Computed properties of TaWMoAs3 (P-6m2)

TaWMoAs3 was derived from TaWMoP3 (P3m1; itself made from MoP by substitution) by rearranging the Mo and Ta atoms into a pattern of space group P-6m2, then replacing P by As.

The DFT code relaxed the cell in PBEsol, with the DFT code's soft PAW datasets, plane waves to 420 eV, Gaussian smearing of 0.1 eV. A copy was also relaxed with the machine-learned potential PET-OMAD-S.

Computing times, on virtual CPUs of a shared Intel Xeon (Granite Rapids) server
Method | k-points | One run
PBEsol | 10×10×2 | 2 min on 1 CPU
r2SCAN+SOC | 10×10×2 | 10 min on 2 CPUs
PET-OMAD-S | n/a | under 1 s on 1 CPU
One run is the wall time to compute the 12-atom cell from scratch, at fixed geometry with those k-points, plus any analysis of its bands, orbitals and charges, which differs between methods.

The density of states is a broadened average over interpolated bands, and can be 20% or more from the value at the Fermi level itself.

Method | Formation energy (eV/atom) | Volume per atom (Å³) | Bulk modulus (GPa) | Density of states within 0.4 eV of E_F (states/eV per atom)
PBEsol | −0.266 | 16.23 | n/a | 0.47
PET-OMAD-S | −0.257 | 16.20 | 190 | n/a

It has no band gap in PBEsol, and the states at the Fermi level are mainly Mo d, Ta d and W d.

At 0 K, PET-OMAD-S finds no imaginary vibration in a supercell of 48 atoms.

The crystal is hexagonal (P-6m2). Its primitive cell in extended XYZ format, in Å:
12
Lattice="1.6658 -2.8852 0 -3.3316 0 0 0 0 -20.2602" pbc="T T T"
As -1.666 -0.962 -8.501
As -1.666 -0.962 -18.642
As -1.666 -0.962 -5.016
As -1.666 -0.962 -15.326
As -1.666 -0.962 -1.7
As -1.666 -0.962 -11.842
Mo 0 0 -3.357
Mo 0 0 -16.986
Ta 0 0 -13.585
Ta 0 0 -6.757
W 0 0 -0.041
W 0 0 -10.171